Relaxed structures: HfSeTe

One point defect at a time was put into a sheet of HfSeTe: Se vacancy; Te-on-Se antisite. The perfect cell has 36 atoms. Its lattice was held, and the atoms relaxed.

A neutral Se vacancy in a sheet of HfSeTe, 36-atom cell, relaxed in PBEsol (GPAW):
35
Lattice="0 13.1424 0 -11.3816 -6.5712 0 0 0 16.3786" pbc="T T F"
Se -7.588 0 6.398
Se -3.794 6.571 6.398
Se -9.559 -3.277 6.536
Se -5.75 -3.32 6.467
Se -3.764 -0.069 6.536
Se -9.44 3.346 6.536
Se -5.632 3.251 6.467
Se -1.822 3.294 6.536
Se -7.618 6.502 6.536
Se 0 6.64 6.467
Se -1.941 9.917 6.536
Hf -7.635 -4.408 7.979
Hf -5.785 -1.132 7.958
Hf -9.469 -0.995 7.958
Hf -7.509 2.127 7.958
Hf -3.747 2.163 7.979
Hf -5.596 5.44 7.958
Hf -1.913 5.576 7.958
Hf -3.873 8.698 7.958
Hf 0 8.816 7.979
Hf -2.211 -1.276 8.244
Hf 0 2.553 8.244
Hf -9.171 5.295 8.244
Te -9.533 -5.504 9.805
Te -7.614 -2.192 9.831
Te -9.472 1.119 9.831
Te -5.677 1.073 9.831
Te -1.849 1.067 9.805
Te -3.767 4.38 9.831
Te -5.705 7.644 9.831
Te -1.909 7.69 9.831
Te 0 11.008 9.805
Te -3.982 -2.299 9.969
Te -7.399 4.272 9.969
Te 0 4.598 9.969

A neutral Te-on-Se antisite in a sheet of HfSeTe, 36-atom cell, relaxed in PBEsol (GPAW):
36
Lattice="0 13.1424 0 -11.3816 -6.5712 0 0 0 16.3786" pbc="T T F"
Te 0 0 6.217
Se -9.466 -3.264 6.524
Se -5.689 -3.285 6.534
Se -7.588 0 6.531
Se -3.822 0.006 6.524
Se -9.475 3.259 6.524
Se -5.693 3.287 6.534
Se -1.916 3.307 6.524
Se -7.56 6.577 6.524
Se -3.794 6.571 6.531
Se 0 6.569 6.534
Se -1.906 9.83 6.524
Hf -7.586 -4.38 8.012
Hf -9.482 -1.087 8.023
Hf -5.699 -1.097 8.023
Hf -1.933 -1.116 7.998
Hf -7.582 2.184 8.023
Hf -3.795 2.191 8.012
Hf 0 2.231 7.998
Hf -9.449 5.455 7.998
Hf -5.683 5.474 8.023
Hf -1.899 5.484 8.023
Hf -3.8 8.756 8.023
Hf 0 8.76 8.012
Te -9.501 -5.486 9.842
Te -1.88 1.086 9.842
Te 0 10.971 9.842
Te -7.592 -2.195 9.882
Te -3.799 -2.193 9.877
Te -9.486 1.101 9.882
Te -5.685 1.093 9.882
Te -7.583 4.378 9.877
Te -3.789 4.377 9.882
Te 0 4.386 9.877
Te -5.697 7.665 9.882
Te -1.896 7.672 9.882
